Relaxed structures from a DFT study of interstitial Cr in AlSb (F-43m)

They can include metastable forms and reference structures, such as a clean host or a free molecule. Learned potentials proposed many of the starting structures, and made any amorphous part.

A periodic cell (Al64CrSb64, charge +2, atomic moments summing to 3.3 μB), relaxed in r2SCAN+rVV10:
129
Lattice="-12.3163 0 12.3163 0 12.3163 12.3163 -12.3163 12.3163 0" pbc="T T T"
Al -3.068 3.071 0.013
Al -3.072 0.023 3.071
Al -6.15 3.1 3.075
Al -0.01 3.07 3.069
Al -9.237 6.173 3.082
Al -6.158 9.235 3.081
Al -9.248 12.301 3.072
Sb -4.617 4.636 4.621
Sb -7.696 7.706 4.619
Sb -10.781 10.766 4.617
Sb -13.856 13.863 4.627
Al -6.137 0.047 6.136
Al -12.326 12.302 6.148
Al -9.257 15.353 6.136
Al -9.238 3.109 6.156
Al -3.071 3.1 6.152
Al -12.318 6.172 6.16
Al -6.157 6.171 6.159
Al -9.239 9.236 6.156
Al -3.073 9.233 6.159
Al -6.155 12.294 6.158
Sb -7.697 4.636 7.697
Sb -10.78 7.705 7.697
Sb -4.611 7.703 7.697
Sb -13.87 10.765 7.7
Sb -7.696 10.764 7.697
Sb -10.783 13.83 7.702
Sb -16.931 13.884 7.704
Sb -13.844 16.953 7.704
Al -12.324 3.102 9.243
Al -6.157 3.108 9.238
Al -9.237 6.171 9.235
Al -3.076 6.171 9.237
Al -12.32 9.232 9.233
Al -6.151 9.235 9.235
Al -15.38 12.342 9.219
Al -9.237 12.294 9.236
Al -3.067 12.303 9.246
Al -12.333 15.371 9.22
Al -9.259 0.049 9.257
Al -18.421 9.349 9.298
Al -6.136 15.354 9.258
Al -9.293 18.365 9.301
Sb -10.777 4.636 10.775
Sb -13.868 7.7 10.768
Sb -7.695 7.706 10.773
Sb -16.89 10.834 10.822
Sb -10.784 10.767 10.778
Sb -4.613 10.767 10.778
Sb -7.703 13.832 10.783
Sb -20.009 13.885 10.782
Sb -13.857 13.857 10.787
Sb -10.824 16.878 10.825
Sb -16.93 16.952 10.78
Sb -13.844 20.017 10.775
Al -12.324 0.024 12.326
Al -9.244 3.101 12.32
Al -18.453 6.144 12.309
Al -12.32 6.161 12.314
Al -6.158 6.174 12.313
Al -15.379 9.232 12.329
Al -9.233 9.235 12.31
Al -18.493 12.342 12.331
Al -12.31 12.315 12.311
Al -6.146 12.302 12.322
Al -15.401 15.403 12.309
Al -9.216 15.374 12.335
Al -12.33 18.483 12.334
Al -15.385 21.562 12.319
Sb -20.01 10.767 13.848
Sb -13.853 4.627 13.857
Sb -16.937 7.705 13.85
Sb -10.775 7.708 13.855
Sb -13.857 10.793 13.854
Sb -7.702 10.767 13.863
Sb -23.083 13.864 13.857
Sb -16.927 13.86 13.852
Sb -10.786 13.86 13.856
Sb -4.628 13.864 13.856
Sb -13.857 16.922 13.856
Sb -20.009 16.955 13.861
Sb -7.703 16.954 13.851
Sb -16.935 20.021 13.86
Sb -10.777 20.02 13.851
Sb -13.856 23.107 13.857
Al -9.26 6.146 15.4
Al -15.391 6.16 15.395
Al -12.333 9.233 15.376
Al -15.402 12.316 15.398
Al -9.218 12.343 15.377
Al -18.495 15.372 15.375
Al -12.31 15.403 15.4
Al -15.381 18.485 15.377
Al -18.453 21.574 15.404
Al -12.325 21.56 15.391
Sb -13.842 7.7 16.94
Sb -16.927 10.768 16.932
Sb -10.824 10.834 16.886
Sb -20.009 13.831 16.93
Sb -13.855 13.858 16.924
Sb -7.704 13.884 16.93
Sb -23.093 16.912 16.928
Sb -16.89 16.879 16.887
Sb -10.783 16.953 16.931
Sb -13.868 20.017 16.938
Sb -16.933 23.123 16.93
Sb -20.016 20.018 16.962
Al -9.293 9.351 18.411
Al -18.422 18.367 18.41
Al -12.33 12.344 18.491
Al -15.378 15.372 18.492
Al -24.614 18.457 18.454
Al -15.413 21.573 18.452
Sb -13.841 10.767 20.01
Sb -16.928 13.832 20.01
Sb -10.783 13.887 20.008
Sb -20.016 16.887 20.015
Sb -13.868 16.954 20.009
Sb -23.052 20.016 20.016
Cr -20.019 20.021 20.014
Sb -16.979 20.017 20.012
Sb -20.015 23.146 20.014
Al -15.416 18.458 21.572
Al -24.615 21.573 21.575
Sb -13.856 13.865 23.086
Sb -16.934 16.911 23.101
Sb -20.017 20.016 23.065
Sb -23.095 23.124 23.099
Al -21.575 21.573 24.624

A periodic cell (Al64CrSb64, atomic moments summing to 3.6 μB), relaxed in r2SCAN+rVV10:
129
Lattice="-12.3163 0 12.3163 0 12.3163 12.3163 -12.3163 12.3163 0" pbc="T T T"
Al -6.15 6.143 0.011
Al -9.251 9.246 0.009
Al -3.072 0.017 3.075
Al -6.155 3.084 3.087
Al -9.238 6.154 3.09
Al -3.08 6.157 3.091
Al -12.315 9.248 3.082
Al -6.168 9.229 3.09
Al -9.243 12.324 3.083
Sb -4.618 4.62 4.629
Sb -7.701 7.69 4.631
Sb -10.777 10.783 4.622
Sb -13.855 13.866 4.62
Al -15.387 9.25 6.144
Al -18.457 12.317 6.145
Al -9.232 3.072 6.161
Al -3.074 3.087 6.161
Al -12.309 6.154 6.157
Al -6.158 6.157 6.17
Al -9.234 9.245 6.16
Al -3.088 9.237 6.167
Al -12.316 12.327 6.156
Al -6.161 12.32 6.164
Sb -7.693 4.608 7.701
Sb -10.766 7.69 7.691
Sb -4.619 7.697 7.71
Sb -13.845 10.772 7.691
Sb -7.693 10.778 7.703
Sb -16.927 13.853 7.694
Sb -10.77 13.858 7.696
Sb -13.854 16.945 7.7
Al -12.307 3.081 9.239
Al -15.386 6.149 9.245
Al -9.227 6.158 9.235
Al -12.307 9.23 9.227
Al -6.152 9.246 9.244
Al -0.004 9.25 9.249
Al -15.386 12.315 9.22
Al -9.23 12.323 9.237
Al -18.468 15.389 9.238
Al -12.335 15.378 9.224
Al -15.392 18.48 9.245
Al -18.424 9.286 9.291
Al -21.558 12.316 9.255
Al -9.295 18.417 9.3
Sb -10.768 4.622 10.773
Sb -13.845 7.694 10.77
Sb -7.686 7.696 10.773
Sb -16.904 10.803 10.81
Sb -10.77 10.773 10.766
Sb -4.615 10.788 10.781
Sb -13.86 13.841 10.776
Sb -20.01 13.856 10.781
Sb -7.691 13.863 10.776
Sb -16.925 16.927 10.777
Sb -10.818 16.891 10.814
Sb -13.854 20.019 10.784
Al -12.321 0.015 12.322
Al -15.39 3.086 12.324
Al -9.236 3.086 12.317
Al -12.309 6.159 12.315
Al -15.392 9.209 12.323
Al -9.228 9.238 12.307
Al -3.076 9.254 12.319
Al -18.492 12.315 12.331
Al -12.315 12.302 12.309
Al -6.153 12.329 12.318
Al -15.397 15.382 12.316
Al -9.227 15.382 12.333
Al -18.463 18.477 12.312
Al -12.331 18.48 12.332
Sb -10.769 7.703 13.848
Sb -13.865 10.769 13.846
Sb -7.689 10.778 13.845
Sb -13.855 4.63 13.858
Sb -16.941 7.691 13.868
Sb -20.021 10.77 13.869
Sb -16.935 13.842 13.855
Sb -10.78 13.843 13.853
Sb -23.091 13.865 13.855
Sb -4.617 13.867 13.858
Sb -20.009 16.945 13.851
Sb -13.858 16.921 13.857
Sb -7.698 16.933 13.866
Sb -16.927 20.019 13.852
Sb -10.777 20.008 13.865
Sb -13.852 23.102 13.859
Al -12.324 3.083 15.389
Al -9.242 6.16 15.39
Al -12.336 9.22 15.377
Al -6.145 9.255 15.386
Al -15.402 12.302 15.397
Al -9.219 12.323 15.383
Al -18.49 15.381 15.378
Al -12.316 15.384 15.396
Al -15.384 18.483 15.383
Sb -13.861 7.701 16.946
Sb -16.945 10.772 16.941
Sb -10.819 10.811 16.89
Sb -13.861 13.845 16.931
Sb -20.015 13.858 16.94
Sb -7.689 13.852 16.936
Sb -23.098 16.939 16.923
Sb -16.904 16.899 16.897
Sb -10.776 16.922 16.935
Sb -20.008 20.026 16.924
Sb -13.848 20.008 16.934
Sb -16.922 23.1 16.924
Al -9.295 9.303 18.411
Al -18.428 18.427 18.417
Al -12.315 6.155 18.467
Al -12.331 12.322 18.489
Al -21.565 15.404 18.464
Al -15.386 15.383 18.484
Sb -13.866 10.777 20.022
Sb -10.769 13.846 20.017
Sb -16.94 13.862 20.019
Sb -20.014 16.936 20.013
Sb -13.848 16.931 20.01
Sb -23.088 20.019 20.017
Cr -20.004 20.039 20.026
Sb -16.925 20.006 20.007
Sb -20.011 23.099 20.005
Al -15.397 12.329 21.561
Al -18.467 15.405 21.567
Sb -13.853 13.867 23.094
Sb -16.926 16.938 23.099
Sb -20.015 20.001 23.105
Sb -23.099 23.098 23.103

A periodic cell (Al64CrSb64, charge -1, atomic moments summing to 3.6 μB), relaxed in r2SCAN+rVV10:
129
Lattice="-12.3163 0 12.3163 0 12.3163 12.3163 -12.3163 12.3163 0" pbc="T T T"
Al -6.154 3.078 3.079
Al -3.06 6.147 3.087
Al -9.232 6.167 3.075
Al -12.32 9.246 3.077
Al -9.238 12.294 3.082
Al -12.319 15.379 3.091
Sb -4.615 4.615 4.625
Sb -7.692 7.703 4.624
Sb -10.781 10.77 4.631
Sb -13.869 13.841 4.615
Al -9.23 3.078 6.152
Al -12.309 6.16 6.153
Al -6.149 6.162 6.165
Al -9.235 9.236 6.171
Al -12.335 12.307 6.161
Al -6.148 12.295 6.168
Al -15.397 15.383 6.163
Al -9.283 15.365 6.183
Al -12.319 18.452 6.17
Sb -7.691 4.616 7.698
Sb -10.769 7.687 7.708
Sb -4.612 7.709 7.702
Sb -13.864 10.76 7.69
Sb -7.694 10.773 7.714
Sb -16.942 13.838 7.691
Sb -10.803 13.826 7.72
Sb -13.869 16.929 7.708
Al -12.305 3.091 9.241
Al -3.081 6.155 9.238
Al -12.322 9.231 9.235
Al -15.401 12.3 9.232
Al -9.243 12.318 9.239
Al -18.472 15.384 9.235
Al -12.332 15.386 9.242
Al -9.229 6.147 9.255
Al -6.162 9.228 9.257
Al -6.156 15.39 9.261
Al -9.244 18.468 9.255
Sb -13.882 7.692 10.749
Sb -10.777 4.618 10.796
Sb -7.7 7.692 10.798
Sb -16.944 10.762 10.769
Sb -10.779 10.788 10.751
Sb -4.619 10.785 10.779
Sb -20.018 13.843 10.764
Sb -13.861 13.841 10.774
Sb -7.702 13.846 10.786
Sb -16.928 16.929 10.766
Sb -10.788 16.923 10.784
Sb -13.859 20.021 10.773
Al -12.315 0.01 12.317
Al -15.385 3.092 12.321
Al -18.468 6.165 12.312
Al -12.335 6.189 12.296
Al -15.396 9.232 12.308
Al -9.277 9.244 12.299
Al -3.086 9.236 12.319
Al -21.554 9.251 12.312
Al -18.473 12.309 12.299
Al -12.32 12.301 12.31
Al -6.169 12.305 12.329
Al -21.542 15.38 12.317
Al -15.395 15.385 12.303
Al -9.239 15.39 12.324
Al -18.467 18.451 12.318
Al -12.319 18.479 12.313
Sb -10.866 7.775 13.766
Sb -7.703 10.75 13.85
Sb -16.916 13.827 13.834
Sb -4.619 13.86 13.843
Sb -20.016 16.925 13.819
Sb -13.851 16.923 13.843
Sb -13.86 23.101 13.85
Sb -13.836 4.618 13.855
Sb -16.922 7.688 13.863
Sb -20.002 10.773 13.855
Sb -13.881 10.789 13.851
Sb -23.086 13.848 13.864
Sb -10.774 13.835 13.855
Sb -7.691 16.939 13.851
Sb -16.932 20.001 13.854
Sb -10.777 20.025 13.852
Cr -9.359 6.248 15.291
Al -18.462 9.235 15.397
Al -12.334 9.244 15.354
Al -15.395 12.316 15.387
Al -9.236 12.289 15.395
Al -3.089 12.318 15.391
Al -18.456 15.368 15.352
Al -12.31 15.387 15.387
Al -15.38 18.466 15.387
Al -18.473 21.538 15.4
Al -20.2 17.094 16.756
Sb -13.835 7.694 16.933
Sb -16.919 10.773 16.937
Sb -10.782 10.75 16.927
Sb -20.01 13.825 16.941
Sb -13.847 13.845 16.927
Sb -7.7 13.848 16.924
Sb -23.137 16.92 16.941
Sb -16.909 16.923 16.933
Sb -10.771 16.934 16.925
Sb -20.023 20.039 16.925
Sb -13.852 20.013 16.928
Sb -16.935 23.092 16.918
Al -15.375 9.23 18.471
Al -12.302 12.306 18.462
Al -6.165 12.3 18.465
Al -15.369 15.39 18.474
Al -18.469 18.498 18.479
Al -21.548 21.539 18.475
Al -15.403 21.553 18.462
Sb -13.851 10.787 20.014
Sb -16.935 13.866 20.012
Sb -10.781 13.862 20.005
Sb -20.016 16.924 20.04
Sb -13.847 16.94 20.013
Sb -23.093 20.001 20.017
Sb -16.927 20.024 20.018
Sb -20.029 23.093 20.012
Al -12.313 9.237 21.547
Al -9.239 12.319 21.543
Al -15.402 18.48 21.536
Al -18.483 21.554 21.542
Al -15.395 12.325 21.554
Sb -13.853 13.867 23.09
Sb -16.925 16.941 23.09
Sb -20.018 20.02 23.095
Sb -23.098 23.103 23.087

A periodic cell (Al64CrSb64, charge +1, atomic moments summing to 3.8 μB), relaxed in r2SCAN+rVV10:
129
Lattice="-12.3163 0 12.3163 0 12.3163 12.3163 -12.3163 12.3163 0" pbc="T T T"
Al -3.072 3.066 0.008
Al -6.143 6.142 0.008
Al -9.249 9.246 0.004
Al -12.32 12.319 0.011
Al -3.069 0.002 3.072
Al -6.151 3.078 3.079
Al -3.076 6.148 3.078
Al -9.236 6.157 3.085
Al -12.317 9.233 3.086
Al -6.158 9.23 3.084
Al -9.239 12.306 3.079
Al -12.318 15.381 3.075
Sb -4.615 4.616 4.618
Sb -7.696 7.692 4.623
Sb -10.776 10.77 4.621
Sb -13.852 13.849 4.622
Al -6.146 0.012 6.143
Al -9.246 15.38 6.15
Al -9.238 3.088 6.158
Al -3.077 3.076 6.152
Al -6.153 6.156 6.157
Al -9.24 9.229 6.16
Al -3.08 9.23 6.158
Al -12.317 12.306 6.159
Al -6.158 12.305 6.16
Sb -7.699 4.628 7.696
Sb -10.782 7.689 7.698
Sb -4.614 7.691 7.698
Sb -13.858 10.766 7.701
Sb -7.698 10.767 7.698
Sb -10.774 13.843 7.699
Sb -16.937 13.862 7.699
Sb -13.852 16.935 7.688
Al -9.249 0.013 9.249
Al -6.159 3.09 9.234
Al -9.242 6.155 9.239
Al -12.316 9.229 9.238
Al -6.155 9.231 9.236
Al -15.379 12.334 9.225
Al -9.235 12.305 9.238
Al -3.076 12.307 9.238
Al -12.324 15.383 9.221
Al -15.388 18.473 9.233
Al -18.414 9.313 9.309
Al -6.146 15.383 9.25
Al -9.292 18.415 9.291
Sb -10.781 4.615 10.776
Sb -13.856 7.69 10.774
Sb -7.698 7.693 10.772
Sb -16.891 10.826 10.823
Sb -10.778 10.769 10.776
Sb -4.617 10.771 10.775
Sb -7.696 13.845 10.776
Sb -20.011 13.864 10.774
Sb -13.851 13.86 10.781
Sb -16.93 16.938 10.773
Sb -10.81 16.898 10.813
Sb -13.848 20.014 10.77
Al -9.241 3.08 12.315
Al -12.32 6.15 12.316
Al -6.158 6.158 12.31
Al -15.381 9.222 12.33
Al -9.237 9.23 12.312
Al -3.075 9.237 12.311
Al -18.489 12.333 12.334
Al -12.314 12.312 12.313
Al -6.154 12.309 12.317
Al -15.399 15.396 12.314
Al -9.222 15.38 12.328
Al -12.325 18.485 12.33
Sb -10.778 7.694 13.85
Sb -16.935 20.012 13.848
Sb -13.853 4.609 13.858
Sb -16.934 7.693 13.862
Sb -20.011 10.766 13.858
Sb -13.858 10.783 13.856
Sb -7.698 10.768 13.852
Sb -4.619 13.848 13.857
Sb -23.086 13.851 13.858
Sb -16.932 13.86 13.86
Sb -10.784 13.858 13.852
Sb -20.013 16.938 13.851
Sb -13.856 16.929 13.854
Sb -7.697 16.934 13.861
Sb -10.773 20.012 13.862
Sb -13.853 23.083 13.858
Al -9.252 6.145 15.388
Al -12.332 9.223 15.38
Al -6.143 9.248 15.389
Al -15.401 12.314 15.399
Al -9.224 12.331 15.376
Al -18.493 15.382 15.386
Al -12.316 15.398 15.398
Al -15.385 18.484 15.382
Sb -13.858 7.692 16.935
Sb -16.934 10.769 16.936
Sb -10.82 10.822 16.89
Sb -20.015 13.842 16.938
Sb -13.863 13.861 16.93
Sb -7.7 13.862 16.934
Sb -23.091 16.918 16.928
Sb -16.904 16.899 16.898
Sb -10.783 16.939 16.938
Sb -20.018 20.017 16.927
Sb -13.862 20.012 16.942
Sb -16.93 23.102 16.927
Al -9.3 9.306 18.406
Al -18.424 18.418 18.42
Al -12.314 6.142 18.453
Al -12.333 12.334 18.484
Al -15.391 15.383 18.49
Al -12.326 18.47 18.481
Al -15.401 21.565 18.465
Sb -13.853 10.767 20.01
Sb -16.937 13.844 20.016
Sb -10.777 13.863 20.012
Sb -20.013 16.924 20.015
Sb -13.866 16.934 20.025
Sb -23.094 20.015 20.003
Sb -16.941 20.021 20.025
Cr -20.011 20.052 20.025
Sb -20.015 23.107 20.012
Al -12.322 15.392 21.56
Al -15.404 18.462 21.571
Al -24.626 21.567 21.564
Sb -13.856 13.845 23.094
Sb -16.931 16.919 23.104
Sb -20.008 20.013 23.101
Sb -23.093 23.104 23.101

A periodic cell (Al27CrSb27, charge +2, atomic moments summing to 3.3 μB), relaxed in r2SCAN+rVV10:
55
Lattice="9.2372 0 -9.2372 0 9.2372 -9.2372 9.2372 9.2372 0" pbc="T T T"
Sb 13.853 13.78 -16.957
Sb 16.992 16.96 -16.992
Sb 10.793 10.757 -16.883
Al 9.23 12.306 -15.376
Al 12.309 15.374 -15.381
Cr 15.396 15.487 -15.358
Sb 10.77 7.675 -13.837
Sb 7.711 10.747 -13.83
Sb 13.838 10.744 -13.837
Sb 10.787 13.823 -13.84
Sb 16.944 13.777 -13.831
Sb 13.778 16.972 -13.776
Al 6.139 6.153 -12.279
Al 9.248 9.218 -12.291
Al 6.163 12.31 -12.316
Al 12.312 12.294 -12.306
Al 9.229 15.372 -12.325
Sb 10.774 4.628 -10.764
Sb 7.708 7.67 -10.768
Sb 13.846 7.68 -10.767
Sb 10.782 10.758 -10.764
Sb 16.889 10.764 -10.788
Sb 7.709 13.825 -10.766
Sb 13.846 13.824 -10.766
Sb 10.774 16.879 -10.763
Sb 4.662 10.759 -10.747
Al 6.153 3.074 -9.213
Al 3.089 6.135 -9.208
Al 9.225 6.138 -9.206
Al 6.165 9.188 -9.211
Al 12.31 9.217 -9.232
Al 9.243 12.29 -9.23
Sb 7.697 4.588 -7.681
Sb 4.627 7.659 -7.678
Sb 10.79 7.669 -7.691
Sb 7.715 10.738 -7.702
Sb 13.849 10.744 -7.692
Sb 10.772 13.823 -7.687
Al 0.018 6.149 -6.156
Al 9.226 9.186 -6.157
Al 6.158 12.233 -6.155
Al 6.161 0.019 -6.142
Al 3.094 3.073 -6.148
Al 6.162 6.124 -6.144
Al 3.092 9.188 -6.143
Sb 10.755 10.762 -4.654
Sb 4.622 4.596 -4.607
Sb 7.692 7.664 -4.614
Al 3.089 6.14 -3.081
Al 6.149 9.196 -3.088
Al 2.995 0.093 -2.988
Al 0.046 3.028 -3.022
Al 0.068 0.087 -0.065
Al 3.028 3.021 -0.039
Al 6.171 6.151 -0.02

A periodic cell (Al27CrSb27, atomic moments summing to 3.4 μB), relaxed in r2SCAN+rVV10:
55
Lattice="9.2372 0 -9.2372 0 9.2372 -9.2372 9.2372 9.2372 0" pbc="T T T"
Al 9.237 9.245 -18.413
Al 12.293 12.311 -18.427
Sb 10.794 10.762 -16.86
Sb 13.804 13.908 -16.924
Sb 16.885 16.965 -16.907
Al 15.368 12.375 -15.427
Al 18.401 15.4 -15.387
Al 6.124 9.247 -15.339
Al 9.259 12.291 -15.299
Sb 13.96 10.82 -13.863
Sb 10.724 7.646 -13.821
Sb 7.675 10.768 -13.781
Sb 10.766 13.895 -13.795
Sb 16.903 13.856 -13.829
Sb 13.833 16.936 -13.802
Cr 11.323 10.203 -13.234
Al 12.289 6.142 -12.268
Al 3.055 9.241 -12.27
Al 15.406 9.243 -12.289
Al 6.121 12.314 -12.268
Al 12.307 12.347 -12.26
Al 18.443 12.314 -12.285
Al 15.354 15.36 -12.281
Al 9.114 9.187 -12.169
Sb 13.789 7.761 -10.772
Sb 7.625 13.917 -10.761
Sb 10.75 4.602 -10.734
Sb 7.638 7.619 -10.685
Sb 4.596 10.772 -10.722
Sb 16.93 10.772 -10.723
Sb 13.845 13.83 -10.709
Sb 10.765 16.941 -10.72
Sb 10.658 10.818 -10.622
Al 6.151 3.056 -9.173
Al 9.228 6.117 -9.163
Al 15.326 6.22 -9.226
Al 6.133 9.223 -9.191
Al 12.255 9.258 -9.181
Al 9.118 12.386 -9.194
Al 12.281 15.366 -9.197
Sb 4.643 7.624 -7.675
Sb 7.649 10.794 -7.673
Sb 10.721 13.861 -7.659
Sb 7.706 4.569 -7.621
Sb 10.736 7.706 -7.65
Sb 13.818 10.78 -7.645
Al 3.177 9.189 -6.178
Al 6.167 6.116 -6.094
Al 12.28 6.185 -6.112
Al 9.196 9.261 -6.133
Al 12.268 12.321 -6.122
Sb 4.583 4.608 -4.577
Sb 7.686 7.701 -4.589
Sb 10.746 10.773 -4.579
Al 9.22 6.185 -3.037

A periodic cell (Al27CrSb27, charge -1, atomic moments summing to 3.8 μB), relaxed in r2SCAN+rVV10:
55
Lattice="9.2372 0 -9.2372 0 9.2372 -9.2372 9.2372 9.2372 0" pbc="T T T"
Al 15.311 15.344 -18.413
Sb 13.638 13.734 -17.144
Sb 16.869 16.932 -16.955
Sb 10.593 10.754 -16.817
Al 15.313 12.484 -15.471
Al 12.377 15.344 -15.465
Al 18.418 15.43 -15.392
Al 12.225 9.271 -15.31
Sb 13.852 10.856 -13.878
Sb 16.927 13.857 -13.851
Sb 13.835 16.932 -13.902
Sb 10.752 7.668 -13.809
Sb 7.691 10.802 -13.839
Sb 10.787 13.927 -13.849
Al 15.393 15.429 -12.353
Al 9.288 3.172 -12.259
Al 12.307 6.164 -12.259
Al 9.235 9.259 -12.296
Al 15.373 9.312 -12.296
Al 12.305 12.366 -12.305
Sb 4.725 10.745 -10.911
Sb 7.733 7.665 -10.772
Sb 13.869 7.726 -10.762
Sb 10.78 10.807 -10.762
Sb 16.92 10.859 -10.769
Sb 7.696 13.919 -10.75
Sb 13.854 13.917 -10.77
Sb 10.773 16.97 -10.769
Sb 10.872 4.624 -10.665
Al 18.427 9.25 -9.26
Al 6.237 9.26 -9.284
Al 6.144 3.136 -9.217
Al 3.071 6.206 -9.231
Al 9.282 6.157 -9.22
Al 12.321 9.256 -9.221
Al 9.242 12.36 -9.229
Cr 4.073 10.918 -8.184
Sb 7.668 4.7 -7.671
Sb 10.788 7.721 -7.667
Sb 4.584 7.822 -7.706
Sb 13.859 10.817 -7.688
Sb 7.678 10.851 -7.676
Sb 10.773 13.914 -7.681
Al 6.152 0.006 -6.154
Al 3.095 3.133 -6.16
Al 9.258 9.306 -6.156
Al 9.183 3.17 -6.088
Al 6.146 6.277 -6.144
Sb 4.624 4.697 -4.621
Sb 7.709 7.789 -4.593
Sb 10.788 10.857 -4.614
Al 6.202 3.163 -3.102
Al 9.234 6.2 -3.066
Al 12.296 9.249 -3.104
Al 2.029 1.938 -1.038

A periodic cell (Al27CrSb27, atomic moments summing to 3.5 μB), relaxed in r2SCAN+rVV10:
55
Lattice="9.2372 0 -9.2372 0 9.2372 -9.2372 9.2372 9.2372 0" pbc="T T T"
Al 12.278 12.283 -18.388
Sb 10.742 10.732 -16.922
Sb 13.838 13.878 -16.877
Sb 16.923 16.927 -16.947
Al 9.238 12.309 -15.397
Al 15.387 12.306 -15.383
Sb 10.735 7.712 -13.897
Sb 7.715 10.732 -13.889
Sb 10.774 13.839 -13.861
Sb 13.855 10.764 -13.848
Sb 16.927 13.851 -13.845
Sb 13.841 16.931 -13.846
Al 12.266 6.208 -12.365
Al 6.243 12.279 -12.354
Al 9.236 9.228 -12.297
Al 12.312 12.306 -12.319
Al 15.386 15.392 -12.309
Sb 10.792 4.624 -10.771
Sb 7.695 7.691 -10.769
Sb 13.845 7.725 -10.793
Sb 4.619 10.81 -10.777
Sb 10.785 10.766 -10.774
Sb 16.934 10.788 -10.775
Sb 13.846 13.848 -10.777
Sb 7.753 13.879 -10.799
Sb 10.786 16.931 -10.792
Al 6.16 3.087 -9.233
Al 3.081 6.16 -9.241
Al 9.245 6.162 -9.216
Al 6.163 9.245 -9.233
Al 12.317 9.236 -9.225
Al 9.25 12.311 -9.244
Al 6.164 15.382 -9.233
Sb 7.703 4.62 -7.689
Sb 4.627 7.693 -7.699
Sb 10.778 7.711 -7.686
Sb 7.693 10.799 -7.703
Sb 13.859 10.788 -7.694
Sb 10.788 13.852 -7.7
Al 3.095 9.229 -6.161
Al 9.226 9.245 -6.172
Al 15.366 9.21 -6.168
Al 9.215 15.367 -6.178
Al 3.08 3.075 -6.148
Al 6.177 6.163 -6.149
Al 12.286 6.153 -6.141
Sb 4.627 4.624 -4.598
Sb 7.711 7.71 -4.619
Sb 10.766 10.778 -4.627
Al 3.074 0.013 -3.084
Al 0.005 3.075 -3.079
Al 9.258 6.153 -3.111
Al 6.171 9.236 -3.083
Cr 4.639 4.65 -1.508
Al 9.225 9.211 -0.032

A periodic cell (Al27CrSb27, charge +2, net moment 4 μB), relaxed in HSE06:
55
Lattice="9.2372 0 -9.2372 0 9.2372 -9.2372 9.2372 9.2372 0" pbc="T T T"
Al 15.416 15.425 -18.453
Sb 10.773 10.763 -16.926
Sb 13.854 13.853 -16.887
Sb 16.918 16.975 -16.925
Al 9.255 12.312 -15.411
Al 18.436 15.425 -15.416
Sb 16.858 13.853 -13.858
Sb 10.748 7.673 -13.84
Sb 13.845 10.709 -13.847
Sb 7.703 10.824 -13.837
Sb 10.832 13.852 -13.835
Cr 13.848 13.863 -13.845
Sb 13.847 17.029 -13.845
Al 12.304 6.152 -12.307
Al 9.224 9.245 -12.345
Al 18.436 12.313 -12.28
Al 9.256 15.426 -12.275
Al 6.189 6.301 -12.246
Al 12.259 12.191 -12.242
Sb 10.759 4.627 -10.771
Sb 13.839 7.676 -10.758
Sb 4.619 10.822 -10.76
Sb 16.919 10.765 -10.765
Sb 7.697 13.866 -10.767
Sb 13.836 13.853 -10.804
Sb 10.773 16.976 -10.764
Sb 7.733 7.757 -10.716
Sb 10.725 10.727 -10.724
Al 9.226 0.013 -9.226
Al 6.176 3.075 -9.236
Al 12.277 3.076 -9.218
Al 9.226 6.133 -9.226
Al 6.103 9.246 -9.228
Al 12.348 9.244 -9.225
Al 9.226 12.339 -9.227
Al 12.276 15.424 -9.237
Sb 7.693 4.626 -7.682
Sb 4.615 7.676 -7.694
Sb 10.722 7.753 -7.735
Sb 7.727 10.727 -7.73
Sb 13.833 10.821 -7.695
Sb 10.756 13.865 -7.688
Al 6.175 0.073 -6.174
Al 12.266 6.299 -6.205
Al 3.037 9.19 -6.174
Al 6.194 12.191 -6.212
Al 3.068 3.111 -6.144
Al 6.151 6.151 -6.144
Al 9.23 9.243 -6.11
Sb 4.608 4.635 -4.608
Sb 7.704 7.675 -4.612
Sb 10.749 10.824 -4.617
Al 6.149 3.112 -3.072
Al 3.04 0.073 -3.043
Al 6.178 9.192 -3.041

A periodic cell (Al27CrSb27, charge +1, net moment 5 μB), relaxed in HSE06:
55
Lattice="9.2372 0 -9.2372 0 9.2372 -9.2372 9.2372 9.2372 0" pbc="T T T"
Sb 10.766 10.779 -16.927
Sb 13.839 13.867 -16.935
Sb 16.927 16.95 -16.928
Al 9.225 6.175 -15.399
Al 12.291 9.23 -15.398
Sb 10.761 13.866 -13.852
Sb 10.766 7.698 -13.846
Sb 7.684 10.792 -13.845
Sb 13.845 10.768 -13.846
Cr 13.855 13.902 -13.835
Sb 16.929 13.867 -13.84
Sb 13.845 16.96 -13.845
Al 9.227 3.071 -12.291
Al 12.307 6.163 -12.308
Al 9.23 9.248 -12.333
Al 15.399 9.233 -12.291
Al 12.256 12.266 -12.257
Al 6.214 6.237 -12.238
Sb 10.768 4.627 -10.772
Sb 13.844 7.7 -10.768
Sb 4.611 10.794 -10.773
Sb 16.928 10.777 -10.761
Sb 7.686 13.866 -10.769
Sb 13.851 13.867 -10.758
Sb 10.766 16.949 -10.764
Sb 7.729 7.751 -10.722
Sb 10.74 10.758 -10.741
Al 9.23 0.005 -9.226
Al 6.162 3.071 -9.222
Al 12.291 3.071 -9.234
Al 9.227 6.135 -9.226
Al 3.055 6.175 -9.224
Al 15.399 6.177 -9.229
Al 6.118 9.248 -9.223
Al 12.331 9.246 -9.23
Al 9.226 12.343 -9.228
Sb 7.684 4.626 -7.682
Sb 4.609 7.698 -7.684
Sb 10.726 7.745 -7.726
Sb 7.711 10.759 -7.714
Sb 13.842 10.792 -7.684
Sb 10.766 13.864 -7.685
Al 6.16 0.016 -6.162
Al 9.224 3.07 -6.162
Al 12.244 6.23 -6.212
Al 6.193 12.267 -6.2
Al 3.07 3.093 -6.145
Al 6.147 6.161 -6.143
Al 9.222 9.248 -6.122
Sb 4.607 4.63 -4.608
Sb 7.686 7.7 -4.607
Sb 10.767 10.794 -4.611
Al 3.054 0.018 -3.057
Al 6.148 3.095 -3.072
Al 9.229 6.176 -3.055
